Crystal record: Pb2InVO6 (Pmm2)

The starting structure is that of PbTiO3 (P4mm), with Ti replaced by equal parts of In and V in one ordered arrangement.

rev-vdW-DF2: plane-wave DFT (VASP), gave the structure
r2SCAN: meta-GGA DFT (VASP), at the rev-vdW-DF2 geometry

Computing times, on virtual CPUs of a shared server
Method | k-points | One run
rev-vdW-DF2 (VASP) | 7×4×5 | 2.5 min on 4 CPUs
r2SCAN (VASP) | 7×4×5 | 5.1 min on 2 CPUs
One run is the wall time to compute the 10-atom cell from scratch, at fixed geometry with those k-points, plus any analysis of its bands, orbitals and charges, which differs between methods.

A machine-learned potential finds that this structure, once disturbed, distorts and gains at least 11 meV per atom. Spin-orbit coupling is left out of the properties listed below, though the crystal holds Pb.

Orthorhombic, Pmm2 (No. 25), with a = 3.785 Å, b = 7.612 Å, c = 5.106 Å
O 2h (1/2, 0.275, 0.534), 1a (0, 0, 0.547), 1c (1/2, 0, 0.976), 1b (0, 1/2, 0.482), 1d (1/2, 1/2, 0.081)
V 1d (1/2, 1/2, 0.405)
In 1c (1/2, 0, 0.376)
Pb 2g (0, 0.237, 0.842)

V has 5 O at 1.66 to 1.93 Å; In has 5 O at 2.04 to 2.24 Å; Pb has 8 O at 2.35 to 3.01 Å.

Band gap (eV): rev-vdW-DF2 gives 1.26, r2SCAN gives 1.46
Formation energy (eV/atom): rev-vdW-DF2 gives −1.841
Volume per atom (Å³): rev-vdW-DF2 gives 14.71

In rev-vdW-DF2 the gap is nearly direct; the valence edge is mainly O p and Pb s; the conduction edge is mainly V d.